Relaxed structures: SrTiO3

Films of SrTiO3 with (100) faces were cut to different thicknesses. Each has the bulk's composition, and bare surfaces. The in-plane lattice was held at the bulk's, and all atoms relaxed.

SrTiO3 (I4/mcm), relaxed in PBEsol (GPAW):
{"group": "I4/mcm", "cell": {"a": 5.498, "c": 7.824}, "sites": [["O", "4a", 0, 0, 0.25], ["O", "8h", 0.2256, 0.2744, 0], ["Sr", "4b", 0, 0.5, 0.25], ["Ti", "4c", 0, 0, 0]]}

The (100) surface of SrTiO3 (I4/mcm), 5.5 Å film, relaxed in PBEsol (GPAW):
20
Lattice="5.4997 0 0 0 7.8224 0 0 0 18.2405" pbc="T T F"
O 1.308 0 6.789
O 4.191 3.911 6.789
Sr 0 1.956 7.481
Sr 0 5.867 7.481
Ti 2.531 0 8.072
O 2.75 1.956 8.06
Ti 2.969 3.911 8.072
O 2.75 5.867 8.06
O 4.471 0 8.506
O 1.029 3.911 8.506
O 1.721 0 9.734
O 3.778 3.911 9.734
Ti 5.281 0 10.169
O 0 1.956 10.181
Ti 0.219 3.911 10.169
O 0 5.867 10.181
Sr 2.75 1.956 10.76
Sr 2.75 5.867 10.76
O 4.058 0 11.451
O 1.442 3.911 11.451

The (100) surface of SrTiO3 (I4/mcm), 8.2 Å film, relaxed in PBEsol (GPAW):
30
Lattice="5.4997 0 0 0 7.8224 0 0 0 20.9884" pbc="T T F"
O 1.141 0 6.731
O 4.359 3.911 6.731
Sr 0 1.956 7.728
Sr 0 5.867 7.728
Ti 2.526 0 7.816
O 2.75 1.956 7.757
Ti 2.974 3.911 7.816
O 2.75 5.867 7.757
O 4.388 0 8.864
O 1.112 3.911 8.864
O 1.612 0 9.404
O 3.888 3.911 9.404
Ti 0 0 10.494
O 0 1.956 10.494
Sr 2.75 1.956 10.494
Ti 0 3.911 10.494
O 0 5.867 10.494
Sr 2.75 5.867 10.494
O 3.888 0 11.584
O 1.612 3.911 11.584
O 1.112 0 12.124
O 4.388 3.911 12.124
Ti 2.974 0 13.173
O 2.75 1.956 13.231
Ti 2.526 3.911 13.173
O 2.75 5.867 13.231
Sr 0 1.956 13.261
Sr 0 5.867 13.261
O 4.359 0 14.257
O 1.141 3.911 14.257

The (100) surface of SrTiO3 (I4/mcm), 11.0 Å film, relaxed in PBEsol (GPAW):
40
Lattice="5.4997 0 0 0 7.8224 0 0 0 23.7363" pbc="T T F"
O 1.112 0 6.723
O 4.388 3.911 6.723
Sr 0 1.956 7.715
Sr 0 5.867 7.715
Ti 2.49 0 7.818
O 2.75 1.956 7.75
Ti 3.01 3.911 7.818
O 2.75 5.867 7.75
O 4.367 0 8.858
O 1.133 3.911 8.858
O 1.59 0 9.397
O 3.909 3.911 9.397
Ti 5.378 0 10.456
O 0 1.956 10.479
Sr 2.75 1.956 10.529
Ti 0.121 3.911 10.456
O 0 5.867 10.479
Sr 2.75 5.867 10.529
O 3.942 0 11.664
O 1.558 3.911 11.664
O 1.192 0 12.073
O 4.308 3.911 12.073
Sr 0 1.956 13.208
Sr 0 5.867 13.208
Ti 2.628 0 13.281
O 2.75 1.956 13.258
Ti 2.871 3.911 13.281
O 2.75 5.867 13.258
O 4.34 0 14.34
O 1.16 3.911 14.34
O 1.617 0 14.878
O 3.883 3.911 14.878
Ti 5.24 0 15.918
Ti 0.26 3.911 15.918
O 0 1.956 15.986
Sr 2.75 1.956 16.021
O 0 5.867 15.986
Sr 2.75 5.867 16.021
O 3.862 0 17.014
O 1.638 3.911 17.014
